Relaxed structures: SrHfO3

In SrHfO3, one Sr atom in 6 was replaced by Ru, Gd or Er. All runs used one cell of 30 atoms, in which the atoms and the lattice relaxed.

Ru substituting for Sr in SrHfO3 (I4/mcm), 1 in 6, spin-polarized, relaxed in HSE06 (VASP):
{"group": "I-42m", "cell": {"a": 5.693, "c": 24.708}, "sites": [["Hf", "4d", 0, 0.5, 0.25], ["Hf", "8h", 0, 0.5, 0.0817], ["O", "4c", 0, 0.5, 0], ["O", "8h", 0, 0.5, 0.166], ["O", "8i", 0.1822, 0.1822, 0.9223], ["O", "8i", 0.1879, 0.1879, 0.5854], ["O", "8i", 0.198, 0.198, 0.2494], ["Ru", "2a", 0, 0, 0], ["Sr", "2b", 0, 0, 0.5], ["Sr", "4e", 0, 0, 0.1654], ["Sr", "4e", 0, 0, 0.3319]]}

Ru substituting for Sr in SrHfO3 (I4/mcm), 1 in 6, spin-polarized, relaxed in PBEsol (VASP):
{"group": "I-42m", "cell": {"a": 5.659, "c": 24.728}, "sites": [["Hf", "4d", 0, 0.5, 0.25], ["Hf", "8h", 0, 0.5, 0.0818], ["O", "4c", 0, 0.5, 0], ["O", "8h", 0, 0.5, 0.1661], ["O", "8i", 0.1797, 0.1797, 0.9226], ["O", "8i", 0.1847, 0.1847, 0.586], ["O", "8i", 0.1932, 0.1932, 0.2491], ["Ru", "2a", 0, 0, 0], ["Sr", "2b", 0, 0, 0.5], ["Sr", "4e", 0, 0, 0.1652], ["Sr", "4e", 0, 0, 0.3317]]}

Ru substituting for Sr in SrHfO3 (I4/mcm), 1 in 6, spin-polarized, relaxed in r2SCAN (VASP):
{"group": "I-42m", "cell": {"a": 5.689, "c": 24.779}, "sites": [["Hf", "4d", 0, 0.5, 0.25], ["Hf", "8h", 0, 0.5, 0.0819], ["O", "4c", 0, 0.5, 0], ["O", "8h", 0, 0.5, 0.1661], ["O", "8i", 0.1833, 0.1833, 0.9219], ["O", "8i", 0.1878, 0.1878, 0.5856], ["O", "8i", 0.1972, 0.1972, 0.2494], ["Ru", "2a", 0, 0, 0], ["Sr", "2b", 0, 0, 0.5], ["Sr", "4e", 0, 0, 0.1654], ["Sr", "4e", 0, 0, 0.3319]]}
